Relaxed structures: Sn3N4

In Sn3N4, one Sn atom in 12 (6-fold site) was replaced by In or Ce. All runs used one cell of 28 atoms, in which the atoms and the lattice relaxed.

Sn3N4 (I41/amd), relaxed in r2SCAN (VASP):
{"group": "I4_1/amd", "origin": 2, "cell": {"a": 6.397, "c": 9.042}, "sites": [["N", "16h", 0, 0.0179, 0.7589], ["Sn", "4b", 0, 0.25, 0.375], ["Sn", "8c", 0, 0, 0]]}

Sn3N4 (I41/amd), relaxed in PBEsol (VASP):
{"group": "I4_1/amd", "origin": 2, "cell": {"a": 6.395, "c": 9.04}, "sites": [["N", "16h", 0, 0.0179, 0.7589], ["Sn", "4b", 0, 0.25, 0.375], ["Sn", "8c", 0, 0, 0]]}

In substituting for Sn (6-fold site) in Sn3N4 (I41/amd), 1 in 12, spin-polarized, relaxed in r2SCAN (VASP):
{"group": "P2/m", "cell": {"a": 6.395, "b": 6.426, "c": 9.054, "beta": 90.4}, "sites": [["In", "1d", 0.5, 0, 0], ["N", "2m", 0.0184, 0, 0.7583], ["N", "2m", 0.4804, 0, 0.752], ["N", "2n", 0.0186, 0.5, 0.7393], ["N", "2n", 0.4834, 0.5, 0.7413], ["N", "4o", 0.2428, 0.2365, 0.9902], ["N", "4o", 0.2497, 0.2686, 0.5092], ["Sn", "1a", 0, 0, 0], ["Sn", "1f", 0, 0.5, 0.5], ["Sn", "1h", 0.5, 0.5, 0.5], ["Sn", "2m", 0.2496, 0, 0.3767], ["Sn", "2n", 0.2466, 0.5, 0.1249], ["Sn", "4o", 0.2509, 0.2501, 0.7505]]}

In substituting for Sn (6-fold site) in Sn3N4 (I41/amd), 1 in 12, spin-polarized, relaxed in PBEsol (VASP):
{"group": "P2/m", "cell": {"a": 6.384, "b": 6.422, "c": 9.061, "beta": 90.39}, "sites": [["In", "1d", 0.5, 0, 0], ["N", "2m", 0.0183, 0, 0.7587], ["N", "2m", 0.4806, 0, 0.7527], ["N", "2n", 0.019, 0.5, 0.7394], ["N", "2n", 0.4835, 0.5, 0.7411], ["N", "4o", 0.2433, 0.2364, 0.9902], ["N", "4o", 0.2496, 0.2685, 0.5091], ["Sn", "1a", 0, 0, 0], ["Sn", "1f", 0, 0.5, 0.5], ["Sn", "1h", 0.5, 0.5, 0.5], ["Sn", "2m", 0.2501, 0, 0.3765], ["Sn", "2n", 0.2465, 0.5, 0.1251], ["Sn", "4o", 0.2513, 0.2498, 0.7501]]}

Ce substituting for Sn (6-fold site) in Sn3N4 (I41/amd), 1 in 12, relaxed in r2SCAN (VASP):
{"group": "P2/m", "cell": {"a": 6.445, "b": 6.462, "c": 9.108, "beta": 90.23}, "sites": [["Ce", "1d", 0.5, 0, 0], ["N", "2m", 0.0185, 0, 0.7586], ["N", "2m", 0.4801, 0, 0.7435], ["N", "2n", 0.0196, 0.5, 0.7371], ["N", "2n", 0.4837, 0.5, 0.7415], ["N", "4o", 0.2374, 0.2429, 0.9895], ["N", "4o", 0.2483, 0.2707, 0.5087], ["Sn", "1a", 0, 0, 0], ["Sn", "1f", 0, 0.5, 0.5], ["Sn", "1h", 0.5, 0.5, 0.5], ["Sn", "2m", 0.2496, 0, 0.381], ["Sn", "2n", 0.241, 0.5, 0.1265], ["Sn", "4o", 0.2488, 0.2515, 0.7476]]}

Ce substituting for Sn (6-fold site) in Sn3N4 (I41/amd), 1 in 12, relaxed in PBEsol (VASP):
{"group": "P2/m", "cell": {"a": 6.435, "b": 6.464, "c": 9.098, "beta": 90.39}, "sites": [["Ce", "1d", 0.5, 0, 0], ["N", "2m", 0.0196, 0, 0.7588], ["N", "2m", 0.4819, 0, 0.7445], ["N", "2n", 0.0205, 0.5, 0.7373], ["N", "2n", 0.4842, 0.5, 0.7416], ["N", "4o", 0.2386, 0.2424, 0.9903], ["N", "4o", 0.2484, 0.2706, 0.5088], ["Sn", "1a", 0, 0, 0], ["Sn", "1f", 0, 0.5, 0.5], ["Sn", "1h", 0.5, 0.5, 0.5], ["Sn", "2m", 0.2492, 0, 0.3812], ["Sn", "2n", 0.2399, 0.5, 0.1264], ["Sn", "4o", 0.25, 0.2514, 0.7481]]}
